Crystal record: MgCdCo4O6 (P3m1)

MgCdCo4O6 was modelled from MgCdZn4O6 (P3m1; itself made from ZnO by substitution) by replacing Zn by Co.

The geometry is from PBE (VASP, 520 eV cutoff) under symmetry constraints. Values from the machine-learned potential CHGNet 0.3.0 follow a separate relaxation.

Computing times, on virtual CPUs of a shared server
Method | k-points | One run
PBE (VASP) | 10×10×2 | 4.8 min on 8 CPUs
CHGNet 0.3.0 | n/a | under 1 s on 1 CPU
One run is the wall time to compute the 12-atom cell from scratch, at fixed geometry with those k-points, plus any analysis of its bands, orbitals and charges, which differs between methods.

PBE often misses the gap of magnetic compounds like this one. The spins were started parallel, and another order may lie lower.

The crystal is trigonal (P3m1). Its primitive cell in extended XYZ format, in Å:
12
Lattice="3.2931 0 0 -1.6465 -2.8519 0 0 0 -16.1595" pbc="T T T"
O 0 -1.901 -11.365
O 1.647 -0.951 -13.921
O 0 -1.901 -6.204
O 1.647 -0.951 -8.808
O 0 -1.901 -0.354
O 1.647 -0.951 -3.712
Mg 1.647 -0.951 -10.811
Co 0 -1.901 -13.36
Co 1.647 -0.951 -15.891
Co 0 -1.901 -8.16
Co 1.647 -0.951 -5.625
Cd 0 -1.901 -2.614

Mg has 4 O at 1.98 to 2.00 Å; Cd has 4 O at 2.20 to 2.26 Å; Co has 4 O at 1.91 to 2.01 Å.

Method | Formation energy (eV/atom) | Spin moment per atom (μB) | Volume per atom (Å³) | Bulk modulus (GPa)
PBE | −1.019 | 1.00 | 12.65 | n/a
CHGNet 0.3.0 | n/a | n/a | 12.99 | 96

It has no band gap in PBE.

At 0 K, CHGNet 0.3.0 finds no imaginary vibration in a supercell of 48 atoms.